Relaxed structures: GaAl4N5

One point defect at a time was put into GaAl4N5: Al vacancy (site 2 of 2); N interstitial. The perfect cell has 30 atoms. Its lattice was held, and the atoms relaxed.

A neutral Al vacancy (site 2 of 2) in GaAl4N5 (C2/m), 30-atom cell, relaxed in PBE (VASP):
29
Lattice="4.8219 -4.3607 -0.0004 4.8219 4.3607 -0.0004 -3.5074 0 6.2022" pbc="T T T"
Ga 4.936 -1.506 0.037
Ga 0.114 0.053 0.037
Ga 4.751 1.454 0.034
N 3.525 -0.085 0.595
N 3.525 2.992 0.595
N 3.46 -2.907 0.662
Al 2.167 -1.389 1.261
Al 6.989 -0.064 1.26
N 5.629 -1.368 1.939
N 0.807 -0.086 1.94
N 5.693 1.454 1.887
Al 4.434 -2.907 2.449
Al 4.286 0.046 2.46
Al 4.286 2.861 2.46
N 3.056 -1.441 3.084
N 7.878 -0.012 3.084
N 3.107 1.454 3.206
Al 1.748 -2.907 3.683
Al 1.764 0.032 3.678
Al 1.764 2.875 3.678
N 0.428 -1.448 4.314
N 5.25 -0.006 4.314
N 0.429 1.454 4.302
Al 3.964 -1.468 4.982
Al -0.858 0.014 4.982
Al 3.982 1.454 4.992
N 2.64 -2.907 5.415
N 2.686 0 5.566
N 2.686 2.907 5.566

A neutral N interstitial in GaAl4N5 (C2/m), 30-atom cell, spin-polarized, relaxed in PBE (VASP):
31
Lattice="4.8219 -4.3607 -0.0004 4.8219 4.3607 -0.0004 -3.5074 0 6.2022" pbc="T T T"
N 3.462 -2.951 0.61
N 3.462 0.028 0.61
Al 2.186 -1.462 1.167
N 3.238 2.899 1.175
Al 6.917 0.042 1.301
Al 2.095 1.395 1.301
N 0.868 -0.041 1.82
N 5.69 1.478 1.819
N 5.596 -1.462 1.903
Al 4.344 -2.94 2.415
Al 4.344 0.017 2.415
Al 4.43 2.899 2.582
N 3.029 -1.462 3.035
N 3.047 -4.315 3.136
N 3.047 1.391 3.136
Al 1.763 -2.904 3.671
Al 1.763 -0.019 3.671
Al 1.773 2.899 3.681
N 5.27 0.052 4.181
N 0.448 1.386 4.181
N 0.486 -1.462 4.284
Al 3.917 -1.462 4.732
Al -0.825 0.017 4.927
Al 3.997 1.421 4.927
N 2.711 -2.877 5.547
N 2.711 -0.046 5.547
N 2.808 2.899 5.462
Ga 1.442 -4.307 6.075
Ga 1.442 1.384 6.075
Ga 1.329 -1.462 6.201
N 0.252 2.899 6.162
